Relaxed structures: Si3C4

The amount of B in Si3C4 was varied, by putting it in place of one C atom (site 6 of 8) in cells of 28 and 14 atoms. In each cell the atoms and the lattice relaxed.

Si3C4 (Imm2), relaxed in vdW-DF2 (VASP):
{"group": "Imm2", "cell": {"a": 3.041, "b": 3.069, "c": 31.092}, "sites": [["C", "2a", 0, 0, 0.003], ["C", "2a", 0, 0, 0.1465], ["C", "2a", 0, 0, 0.2763], ["C", "2a", 0, 0, 0.4317], ["C", "2a", 0, 0, 0.5751], ["C", "2a", 0, 0, 0.7049], ["C", "2b", 0, 0.5, 0.1757], ["C", "2b", 0, 0.5, 0.9016], ["Si", "2a", 0, 0, 0.8661], ["Si", "2b", 0, 0.5, 0.0391], ["Si", "2b", 0, 0.5, 0.3116], ["Si", "2b", 0, 0.5, 0.4673], ["Si", "2b", 0, 0.5, 0.6109], ["Si", "2b", 0, 0.5, 0.7403]]}

B substituting for C (site 6 of 8) in Si3C4 (Imm2), 6.25% B, relaxed in r2SCAN (our DFT code):
28
Lattice="-3.0399 2.9586 0 -3.0399 -2.9586 0 -1.5199 -1.4793 15.5324" pbc="T T T"
Si -3.038 -1.479 0.986
Si -3.041 1.479 0.986
C -4.56 -1.479 2.088
C -1.52 -1.479 2.1
C -4.56 -0.037 2.992
C -1.52 0.037 2.992
Si -3.04 -2.959 4.094
Si -3.04 0 4.094
Si -2.992 -1.479 5.89
Si -3.088 1.479 5.89
B -4.56 -1.479 6.914
C -1.52 -1.479 6.973
Si -4.56 -2.962 8.116
Si -4.56 0.003 8.116
C -3.04 -2.959 9.234
C -3.04 0 9.234
C -6.065 -1.479 10.109
C -3.054 -1.479 10.109
C -4.56 -1.479 10.999
C -1.52 -1.479 11
Si -4.56 -2.959 12.105
Si -4.56 0 12.105
C -3.04 -2.959 13.204
C -3.04 0 13.203
Si -6.08 -1.48 14.311
Si -3.04 -1.479 14.311
C -4.56 -1.479 15.417
C -1.52 -1.479 15.417

B substituting for C (site 6 of 8) in Si3C4 (Imm2), 6.25% B, relaxed in PBEsol (our DFT code):
28
Lattice="-3.0337 2.9385 0 -3.0337 -2.9385 0 -1.5168 -1.4692 15.5714" pbc="T T T"
Si -3.031 -1.469 0.99
Si -3.036 1.469 0.99
C -4.551 -1.469 2.103
C -1.517 -1.469 2.118
C -4.551 -0.035 2.982
C -1.517 0.034 2.982
Si -3.034 -2.938 4.095
Si -3.034 0 4.095
Si -2.982 -1.469 5.913
Si -3.085 1.469 5.913
B -4.551 -1.469 6.932
C -1.517 -1.469 7
Si -4.551 -2.94 8.15
Si -4.55 0.001 8.15
C -3.034 -2.938 9.277
C -3.034 0 9.277
C -6.054 -1.469 10.137
C -3.047 -1.469 10.137
C -4.551 -1.469 11.009
C -1.517 -1.469 11.008
Si -4.55 -2.939 12.131
Si -4.551 0 12.131
C -3.034 -2.938 13.229
C -3.034 0 13.228
Si -6.067 -1.47 14.345
Si -3.034 -1.469 14.345
C -4.551 -1.469 15.452
C -1.517 -1.469 15.452

B substituting for C (site 6 of 8) in Si3C4 (Imm2), 6.25% B, relaxed in vdW-DF2 (VASP):
28
Lattice="-3.0918 3.0286 0 -3.0918 -3.0287 0 -1.5459 -1.5143 15.6981" pbc="T T T"
Si -3.092 -1.514 1
Si -3.092 1.514 1
C -4.638 -1.514 2.108
C -1.546 -1.514 2.109
C -4.638 -0.043 3.048
C -1.546 0.043 3.048
Si -3.092 -3.029 4.152
Si -3.092 0 4.152
Si -3.052 -1.514 5.94
Si -3.132 1.514 5.94
B -4.638 -1.514 6.989
C -1.546 -1.514 7.031
Si -4.638 -3.031 8.19
Si -4.638 0.002 8.19
C -3.092 -3.029 9.31
C -3.092 0 9.31
C -6.166 -1.514 10.213
C -3.109 -1.514 10.213
C -4.638 -1.514 11.131
C -1.546 -1.514 11.134
Si -4.638 -3.029 12.232
Si -4.638 0 12.232
C -3.092 -3.029 13.349
C -3.092 0 13.349
Si -6.184 -1.515 14.463
Si -3.092 -1.514 14.463
C -4.638 -1.514 15.588
C -1.546 -1.514 15.588

B substituting for C (site 6 of 8) in Si3C4 (Imm2), 6.25% B, relaxed in HSE06 (our DFT code):
28
Lattice="-3.0277 2.9429 0 -3.0277 -2.9429 0 -1.5139 -1.4715 15.5214" pbc="T T T"
Si -3.026 -1.472 0.988
Si -3.029 1.471 0.988
C -4.542 -1.471 2.094
C -1.514 -1.471 2.109
C -4.542 -0.033 2.98
C -1.514 0.033 2.98
Si -3.028 -2.943 4.087
Si -3.028 0 4.087
Si -2.978 -1.472 5.89
Si -3.078 1.472 5.89
B -4.542 -1.471 6.91
C -1.514 -1.471 6.972
Si -4.542 -2.945 8.116
Si -4.542 0.002 8.116
C -3.028 -2.943 9.239
C -3.028 0 9.239
C -6.042 -1.472 10.103
C -3.041 -1.471 10.103
C -4.542 -1.471 10.979
C -1.514 -1.471 10.978
Si -4.541 -2.943 12.091
Si -4.542 0 12.091
C -3.028 -2.943 13.19
C -3.028 0 13.189
Si -6.055 -1.472 14.299
Si -3.028 -1.471 14.299
C -4.542 -1.471 15.406
C -1.514 -1.471 15.405

B substituting for C (site 6 of 8) in Si3C4 (Imm2), 12.5% B, relaxed in r2SCAN (our DFT code):
14
Lattice="0 -2.9264 0 -3.0561 0 0 1.5281 -1.4632 -15.795" pbc="T T T"
Si -1.528 -2.926 -14.818
C 0 -2.926 -13.712
C 0 -1.463 -12.813
Si -1.528 -1.463 -11.71
Si -1.528 -2.926 -9.902
B 0 -2.926 -8.773
Si 0 -1.463 -7.44
C -1.528 -1.463 -6.322
C -1.528 -2.926 -5.449
C 0 -2.926 -4.559
Si 0 -1.463 -3.445
C -1.528 -1.463 -2.353
Si -1.528 -2.926 -1.236
C 0 -2.926 -0.136

B substituting for C (site 6 of 8) in Si3C4 (Imm2), 12.5% B, relaxed in PBEsol (our DFT code):
14
Lattice="0 -2.9078 0 -3.048 0 0 1.524 -1.4539 -15.8303" pbc="T T T"
Si -1.524 -2.908 -14.847
C 0 -2.908 -13.73
C 0 -1.454 -12.856
Si -1.524 -1.454 -11.74
Si -1.524 -2.908 -9.92
B 0 -2.908 -8.785
Si 0 -1.454 -7.445
C -1.524 -1.454 -6.319
C -1.524 -2.908 -5.461
C 0 -2.908 -4.589
Si 0 -1.454 -3.459
C -1.524 -1.454 -2.366
Si -1.524 -2.908 -1.24
C 0 -2.908 -0.139

B substituting for C (site 6 of 8) in Si3C4 (Imm2), 12.5% B, relaxed in vdW-DF2 (VASP):
14
Lattice="0 -2.9972 0 -3.1112 0 0 1.5556 -1.4986 -15.9406" pbc="T T T"
Si -1.556 -2.997 -14.952
C 0 -2.997 -13.843
C 0 -1.499 -12.906
Si -1.556 -1.499 -11.8
Si -1.556 -2.997 -9.988
B 0 -2.997 -8.865
Si 0 -1.499 -7.528
C -1.556 -1.499 -6.408
C -1.556 -2.997 -5.508
C 0 -2.997 -4.587
Si 0 -1.499 -3.482
C -1.556 -1.499 -2.37
Si -1.556 -2.997 -1.248
C 0 -2.997 -0.129

B substituting for C (site 6 of 8) in Si3C4 (Imm2), 12.5% B, relaxed in HSE06 (our DFT code):
14
Lattice="0 -2.9036 0 -3.05 0 0 1.525 -1.4518 -15.7923" pbc="T T T"
Si -1.525 -2.904 -14.812
C 0 -2.904 -13.701
C 0 -1.452 -12.821
Si -1.525 -1.452 -11.713
Si -1.525 -2.904 -9.894
B 0 -2.904 -8.78
Si 0 -1.452 -7.427
C -1.525 -1.452 -6.307
C -1.525 -2.904 -5.445
C 0 -2.904 -4.57
Si 0 -1.452 -3.447
C -1.525 -1.452 -2.358
Si -1.525 -2.904 -1.236
C 0 -2.904 -0.138
